ZrPbTe4 (Cmc21)

This crystal was derived from ZrGeTe4 (Cmc21) by replacing Ge by Pb.

How was it computed?
The geometry is from PBE+D3(BJ) (GPAW, 550 eV cutoff) under symmetry constraints.

Computing times, on virtual CPUs of a shared server
Method | k-points | One run
PBE+D3(BJ) (GPAW) | 8×8×3 | 4.7 min on 8 CPUs
r2SCAN (VASP) | 8×8×3 | not given
One run is the wall time to compute the 12-atom cell from scratch, at fixed geometry with those k-points, plus any analysis of its bands, orbitals and charges, which differs between methods.

The density of states is a broadened average over interpolated bands, and can be 20% or more from the value at the Fermi level itself.

Where are the atoms?
The crystal is orthorhombic (Cmc21). Its primitive cell in extended XYZ format, in Å:
12
Lattice="-4.0437 0 0 -2.0218 7.9601 0 0 0 -11.546" pbc="T T T"
Pb -2.022 4.545 -6.343
Pb -4.044 3.415 -0.57
Zr -2.022 2.329 -8.462
Zr -4.044 5.631 -2.689
Te -2.022 7.799 -2.878
Te -4.044 0.161 -8.651
Te -2.022 6.324 -0.548
Te -4.044 1.636 -6.321
Te -2.022 3.583 -3.459
Te -4.044 4.377 -9.232
Te -4.044 6.478 -5.57
Te -2.022 1.482 -11.343

What does the calculation predict?
Method | Formation energy (eV/atom) | Volume per atom (Å³) | Density of states within 0.4 eV of E_F (states/eV per atom)
PBE+D3(BJ) | −0.486 | 30.97 | 0.19

It has no band gap in PBE+D3(BJ), and the states at the Fermi level are mainly Te p and Zr d.